Al4SeS3 (P-6m2)

This crystal was derived from Ga4SeS3 (P3m1; itself made from GaS by substitution) by replacing Ga by Al, then rearranging the S and Se atoms into a pattern of space group P-6m2.

Method
ABINIT relaxed the cell in PBE+D3(BJ), with JTH v2.0 PAW datasets, a 16 Ha cutoff and 0.02 eV Gaussian smearing. That geometry also served for the hybrid HSE06 (VASP).

Computing times, on virtual CPUs of a shared server
Method | k-points | One run
PBE+D3(BJ) (ABINIT) | 9×9×1 | 1.9 min on 6 CPUs
HSE06 (VASP) | 5×5×1 | not given
One run is the wall time to compute the 16-atom cell from scratch, at fixed geometry with those k-points, plus any analysis of its bands, orbitals and charges, which differs between methods.

The HSE06 k-mesh misses a band edge, which was reached by a step of 0.18 eV along the PBE+D3(BJ) bands. The formation energy's elemental references include the S8 molecule.

Structure
The crystal is hexagonal (P-6m2). Its primitive cell in POSCAR format:
Al4SeS3
1.0
3.1104 -1.7958 0
-3.1104 -1.7958 0
0 0 -31.8054
S Se Al
6 2 8
Direct
0.6667 0.3333 0.4442
0.6667 0.3333 0.9527
0 0 0.1984
0.6667 0.3333 0.2973
0.6667 0.3333 0.8058
0 0 0.0516
0 0 0.7043
0 0 0.5457
0.6667 0.3333 0.1655
0.6667 0.3333 0.6654
0 0 0.4112
0 0 0.9197
0 0 0.3303
0 0 0.8388
0.6667 0.3333 0.0845
0.6667 0.3333 0.5846

Properties
Property | Method and value
Band gap (eV) | PBE+D3(BJ) gives 1.27, HSE06 gives 2.05
Formation energy (eV/atom) | PBE+D3(BJ) gives −0.856
Volume per atom (Å³) | PBE+D3(BJ) gives 22.21

In PBE+D3(BJ) the gap is indirect; the valence edge is mainly S p and Se p; the conduction edge is mainly S p and Al p.